Crystal record: SnGe3SSe3 (R3m)

The starting structure is that of GeSe (Fm-3m), with 1/4 of the Se replaced by S and 1/4 of the Ge replaced by Sn in one ordered arrangement.

VASP relaxed the cell in rev-vdW-DF2, with PBE PAW potentials (S, Ge_d, Se, Sn_d), a 500 eV cutoff, Gaussian smearing of 0.02 eV. That geometry also served for r2SCAN+rVV10 (VASP).

Computing times, on virtual CPUs of a shared server
Method | k-points | One run
rev-vdW-DF2 (VASP) | 7×7×7 | 2.2 min on 6 CPUs
r2SCAN+rVV10 (VASP) | 7×7×7 | 8 min on 1 CPU
One run is the wall time to compute the 8-atom cell from scratch, at fixed geometry with those k-points, plus any analysis of its bands, orbitals and charges, which differs between methods.

The formation energy's elemental references include the S8 molecule.

Property | Method and value
Band gap (eV) | rev-vdW-DF2 gives 0.34, r2SCAN+rVV10 gives 0.37
Formation energy (eV/atom) | rev-vdW-DF2 gives −0.323
Volume per atom (Å³) | rev-vdW-DF2 gives 23.42
Harmonic-mean electron mass (m_e) | rev-vdW-DF2 gives 0.176, r2SCAN+rVV10 gives 0.212
Harmonic-mean hole mass (m_e) | r2SCAN+rVV10 gives 0.20

In rev-vdW-DF2 the gap is nearly direct.

The crystal is trigonal (R3m). Its primitive cell in extended XYZ format, in Å:
8
Lattice="-3.9864 0 0 1.9932 -3.4523 0 -1.9932 1.1508 13.6117" pbc="T T T"
S 0 -2.302 8.405
Ge 0 -2.302 13.593
Ge -3.986 0 10.243
Ge -1.993 -1.151 7.165
Se -1.993 -1.151 11.646
Se -3.986 0 5.236
Se -1.993 -1.151 1.382
Sn 0 -2.302 3.583

Sn has 6 Se at 2.83 to 3.18 Å.